Relaxed structures: RbTe

One point defect at a time was put into RbTe: Te vacancy; Rb interstitial; Te interstitial. The perfect cell has 32 atoms. Its lattice was held, and the atoms relaxed.

RbTe (Pbam), relaxed in PBEsol:
{"group": "Pbam", "cell": {"a": 5.724, "b": 10.914, "c": 4.848}, "sites": [["Rb", "4g", 0.1733, 0.1336, 0], ["Te", "4h", 0.1445, 0.3944, 0.5]]}

A neutral Te vacancy in RbTe (Pbam), 32-atom cell, relaxed in PBEsol:
31
Lattice="-5.7238 0 -9.6969 5.7238 0 -9.6969 5.7238 -10.9137 0" pbc="T T T"
Te 1.841 -0.896 -16.97
Rb 1.911 -3.951 -14.736
Rb 3.889 -6.846 -14.557
Rb -1.05 -1.468 -14.603
Rb 6.709 -9.481 -14.435
Te 6.677 -6.544 -12.172
Te 3.679 -9.844 -12.133
Te 9.402 -9.844 -12.109
Te 0.953 -6.544 -12.07
Te -0.698 -4.236 -12.126
Te 5.026 -4.236 -12.116
Te 2.018 -1.242 -12.14
Rb 3.987 -6.924 -9.853
Rb 0.985 -9.481 -9.807
Rb 6.675 -9.518 -9.782
Rb -1.834 -6.846 -9.685
Rb 1.885 -3.98 -9.647
Rb 4.674 -1.468 -9.639
Rb 7.635 -3.951 -9.506
Rb -1.076 -1.504 -9.525
Te 9.219 -9.686 -7.273
Te 3.651 -9.62 -7.273
Te 6.537 -6.751 -7.273
Te 4.805 -4.473 -7.273
Te -0.711 -4.348 -7.273
Te 1.926 -1.158 -7.273
Rb -1.076 -1.504 -5.02
Rb 1.885 -3.98 -4.899
Rb 6.675 -9.518 -4.763
Rb 3.987 -6.924 -4.692
Te 2.018 -1.242 -2.405

A neutral Te vacancy in RbTe (Pbam), 32-atom cell, relaxed in r2SCAN:
31
Lattice="-5.888 0 -9.7768 5.888 0 -9.7768 5.888 -11.1959 0" pbc="T T T"
Te 1.926 -0.938 -17.109
Rb 1.975 -4.055 -14.829
Rb 3.966 -7.026 -14.687
Rb -1.036 -1.526 -14.691
Rb 6.887 -9.736 -14.548
Te 6.811 -6.705 -12.292
Te 3.798 -10.109 -12.227
Te 9.686 -10.109 -12.215
Te 0.923 -6.705 -12.15
Te -0.744 -4.418 -12.228
Te 5.144 -4.418 -12.214
Te -3.753 -1.206 -12.206
Te 2.135 -1.206 -12.236
Rb 0.999 -9.736 -9.894
Rb 4.063 -7.113 -9.927
Rb 6.886 -9.738 -9.832
Rb -1.922 -7.026 -9.755
Rb 4.852 -1.526 -9.751
Rb 1.907 -4.061 -9.725
Rb 7.863 -4.055 -9.613
Rb -1.078 -1.563 -9.593
Te 9.577 -9.962 -7.333
Te 3.69 -9.917 -7.333
Te 6.662 -6.817 -7.333
Te 4.924 -4.573 -7.333
Te -0.76 -4.523 -7.333
Te 2.087 -1.109 -7.333
Rb -1.078 -1.563 -5.072
Rb 1.907 -4.061 -4.94
Rb 6.886 -9.738 -4.834
Rb 4.063 -7.113 -4.738

A neutral Rb interstitial in RbTe (Pbam), 32-atom cell, relaxed in PBEsol (doubtful: the cell, or its vacuum, may be too small for this result):
33
Lattice="-5.7238 0 -9.6969 5.7238 0 -9.6969 5.7238 -10.9137 0" pbc="T T T"
Rb 3.722 -6.931 -19.018
Te 3.963 -10.034 -16.97
Te 1.677 -4.729 -16.97
Rb 3.722 -6.931 -14.921
Rb 6.727 -9.494 -14.826
Rb -1.15 -1.34 -14.385
Rb 1.94 -3.787 -13.863
Te -1.14 -4.506 -12.461
Te 3.652 -9.495 -12.219
Te 0.427 -6.85 -12.201
Te -3.834 -0.839 -12.147
Te 1.89 -0.839 -12.095
Te 6.151 -6.85 -12.041
Te 4.583 -4.506 -11.781
Rb 1.359 -3.98 -10.093
Rb 4.574 -1.34 -9.857
Rb -1.1 -1.16 -9.921
Rb 3.447 -7.123 -9.74
Rb 6.88 -9.588 -9.422
Rb 1.004 -9.494 -9.416
Te 3.89 -9.754 -7.273
Te 5.795 -7.22 -7.273
Te 0.949 -6.114 -7.273
Rb 4.075 -4.203 -7.273
Te -0.81 -3.625 -7.273
Te -3.327 -1.655 -7.273
Te 1.537 -1.688 -7.273
Rb 6.88 -9.588 -5.124
Rb 3.447 -7.123 -4.806
Rb -1.1 -1.16 -4.624
Rb 1.359 -3.98 -4.453
Te 3.652 -9.495 -2.327
Rb 1.94 -3.787 -0.683

A neutral Te interstitial in RbTe (Pbam), 32-atom cell, relaxed in PBEsol:
33
Lattice="-5.7238 0 -9.6969 5.7238 0 -9.6969 5.7238 -10.9137 0" pbc="T T T"
Te 0.683 -2.106 -16.97
Rb 6.81 -9.734 -14.945
Rb 3.836 -7.054 -14.667
Rb 1.813 -4.144 -14.453
Rb -1.355 -1.491 -14.308
Te 1.87 -1.108 -12.328
Te 9.254 -9.732 -12.197
Te 6.453 -6.865 -12.161
Te 0.729 -6.865 -12.082
Te -0.925 -4.561 -12.126
Te 4.799 -4.561 -12.116
Te 3.531 -9.732 -12.045
Rb -0.827 -1.632 -10.148
Rb 1.749 -4.111 -9.852
Rb 4.369 -1.491 -9.935
Rb 3.68 -6.937 -9.799
Rb 7.537 -4.144 -9.79
Rb 6.664 -9.513 -9.705
Rb -1.888 -7.054 -9.575
Rb 1.086 -9.734 -9.297
Te 9.268 -9.956 -7.273
Te 4.157 -9.254 -7.273
Te 0.834 -6.555 -7.273
Te 6.176 -6.444 -7.273
Te 4.317 -4.274 -7.273
Te -0.733 -4.159 -7.273
Te 1.862 -1.369 -7.273
Te -2.406 -1.04 -7.273
Rb 6.664 -9.513 -4.84
Rb 3.68 -6.937 -4.747
Rb 1.749 -4.111 -4.693
Rb -0.827 -1.632 -4.397
Te 1.87 -1.108 -2.217

A neutral Te interstitial in RbTe (Pbam), 32-atom cell, relaxed in r2SCAN:
33
Lattice="-5.888 0 -9.7768 5.888 0 -9.7768 5.888 -11.1959 0" pbc="T T T"
Te 0.696 -2.185 -17.109
Rb 6.933 -9.967 -14.989
Rb 3.933 -7.236 -14.72
Rb 1.923 -4.243 -14.572
Rb -1.395 -1.548 -14.446
Te 1.94 -1.166 -12.408
Te 9.485 -10.078 -12.292
Te 6.657 -6.926 -12.261
Te 3.597 -10.078 -12.151
Te 0.769 -6.926 -12.181
Te -0.886 -4.635 -12.227
Te 5.002 -4.635 -12.215
Rb -0.835 -1.665 -10.161
Rb 4.493 -1.548 -9.996
Rb 3.822 -7.126 -9.915
Rb 7.811 -4.243 -9.87
Rb 6.797 -9.709 -9.782
Rb 1.815 -4.215 -9.815
Rb -1.955 -7.236 -9.722
Rb 1.045 -9.967 -9.453
Te 9.513 -10.144 -7.333
Te 4.098 -9.506 -7.333
Te 0.824 -6.796 -7.333
Te 6.508 -6.641 -7.333
Te -0.84 -4.495 -7.333
Te 4.634 -4.547 -7.333
Te 1.932 -1.223 -7.333
Te -2.607 -0.984 -7.333
Rb 6.797 -9.709 -4.883
Rb 1.815 -4.215 -4.85
Rb 3.822 -7.126 -4.75
Rb -0.835 -1.665 -4.504
Te 1.94 -1.166 -2.257
